Relaxed structures: Mg3P2O8

Biaxial strain was applied to Mg3P2O8 in the (001) plane. Positive strain is tensile. The atoms and the rest of the lattice relaxed, so that the only stress is the imposed one.

Mg3P2O8 (Cmce), -2% biaxial strain in the (001) plane, relaxed in r2SCAN (VASP):
{"group": "Cmce", "cell": {"a": 5.767, "b": 10.686, "c": 8.025}, "sites": [["Mg", "4a", 0, 0, 0], ["Mg", "8e", 0.25, 0.1373, 0.75], ["O", "8f", 0, 0.0079, 0.2582], ["O", "8f", 0, 0.2418, 0.2806], ["O", "16g", 0.2185, 0.1197, 0.4931], ["P", "8f", 0, 0.1223, 0.3851]]}

Mg3P2O8 (Cmce), -2% biaxial strain in the (001) plane, relaxed in PBEsol (VASP):
{"group": "Cmce", "cell": {"a": 5.796, "b": 10.706, "c": 8.059}, "sites": [["Mg", "4a", 0, 0, 0], ["Mg", "8e", 0.25, 0.1378, 0.75], ["O", "8f", 0, 0.0069, 0.2579], ["O", "8f", 0, 0.2416, 0.2801], ["O", "16g", 0.2192, 0.1197, 0.4934], ["P", "8f", 0, 0.1216, 0.3854]]}

Mg3P2O8 (Cmce), -1% biaxial strain in the (001) plane, relaxed in r2SCAN (VASP):
{"group": "Cmce", "cell": {"a": 5.825, "b": 10.795, "c": 7.968}, "sites": [["Mg", "4a", 0, 0, 0], ["Mg", "8e", 0.25, 0.1389, 0.75], ["O", "8f", 0, 0.0079, 0.2576], ["O", "8f", 0, 0.2411, 0.2805], ["O", "16g", 0.2171, 0.1191, 0.4929], ["P", "8f", 0, 0.1218, 0.3846]]}

Mg3P2O8 (Cmce), -1% biaxial strain in the (001) plane, relaxed in PBEsol (VASP):
{"group": "Cmce", "cell": {"a": 5.855, "b": 10.815, "c": 7.999}, "sites": [["Mg", "4a", 0, 0, 0], ["Mg", "8e", 0.25, 0.1395, 0.75], ["O", "8f", 0, 0.0069, 0.2573], ["O", "8f", 0, 0.2409, 0.28], ["O", "16g", 0.2178, 0.1191, 0.4932], ["P", "8f", 0, 0.1211, 0.3848]]}

Mg3P2O8 (Cmce), +1% biaxial strain in the (001) plane, relaxed in r2SCAN (VASP):
{"group": "Cmce", "cell": {"a": 5.943, "b": 11.013, "c": 7.861}, "sites": [["Mg", "4a", 0, 0, 0], ["Mg", "8e", 0.25, 0.1428, 0.75], ["O", "8f", 0, 0.0085, 0.2567], ["O", "8f", 0, 0.2397, 0.2806], ["O", "16g", 0.2142, 0.118, 0.4931], ["P", "8f", 0, 0.1208, 0.3838]]}

Mg3P2O8 (Cmce), +1% biaxial strain in the (001) plane, relaxed in PBEsol (VASP):
{"group": "Cmce", "cell": {"a": 5.973, "b": 11.033, "c": 7.889}, "sites": [["Mg", "4a", 0, 0, 0], ["Mg", "8e", 0.25, 0.1433, 0.75], ["O", "8f", 0, 0.0074, 0.2565], ["O", "8f", 0, 0.2395, 0.2801], ["O", "16g", 0.2149, 0.118, 0.4932], ["P", "8f", 0, 0.1202, 0.384]]}

Mg3P2O8 (Cmce), +2% biaxial strain in the (001) plane, relaxed in r2SCAN (VASP):
{"group": "Cmce", "cell": {"a": 6.002, "b": 11.122, "c": 7.81}, "sites": [["Mg", "4a", 0, 0, 0], ["Mg", "8e", 0.25, 0.1451, 0.75], ["O", "8f", 0, 0.0092, 0.2563], ["O", "8f", 0, 0.2389, 0.2809], ["O", "16g", 0.2126, 0.1177, 0.4934], ["P", "8f", 0, 0.1204, 0.3837]]}

Mg3P2O8 (Cmce), +2% biaxial strain in the (001) plane, relaxed in PBEsol (VASP):
{"group": "Cmce", "cell": {"a": 6.032, "b": 11.142, "c": 7.837}, "sites": [["Mg", "4a", 0, 0, 0], ["Mg", "8e", 0.25, 0.1457, 0.75], ["O", "8f", 0, 0.008, 0.2561], ["O", "8f", 0, 0.2388, 0.2803], ["O", "16g", 0.2134, 0.1176, 0.4935], ["P", "8f", 0, 0.1197, 0.3839]]}

Mg3P2O8 (Cmce), +2% biaxial strain in the (001) plane, other dimensions held, relaxed in r2SCAN (VASP):
{"group": "Cmce", "cell": {"a": 6.002, "b": 11.122, "c": 7.914}, "sites": [["Mg", "4a", 0, 0, 0], ["Mg", "8e", 0.25, 0.1442, 0.75], ["O", "8f", 0, 0.0101, 0.2567], ["O", "8f", 0, 0.2395, 0.2834], ["O", "16g", 0.2121, 0.1175, 0.4938], ["P", "8f", 0, 0.1206, 0.3846]]}

Mg3P2O8 (Cmce), +2% biaxial strain in the (001) plane, other dimensions held, relaxed in PBEsol (VASP):
{"group": "Cmce", "cell": {"a": 6.032, "b": 11.142, "c": 7.942}, "sites": [["Mg", "4a", 0, 0, 0], ["Mg", "8e", 0.25, 0.1448, 0.75], ["O", "8f", 0, 0.009, 0.2564], ["O", "8f", 0, 0.2394, 0.2829], ["O", "16g", 0.2129, 0.1174, 0.4939], ["P", "8f", 0, 0.1199, 0.3848]]}
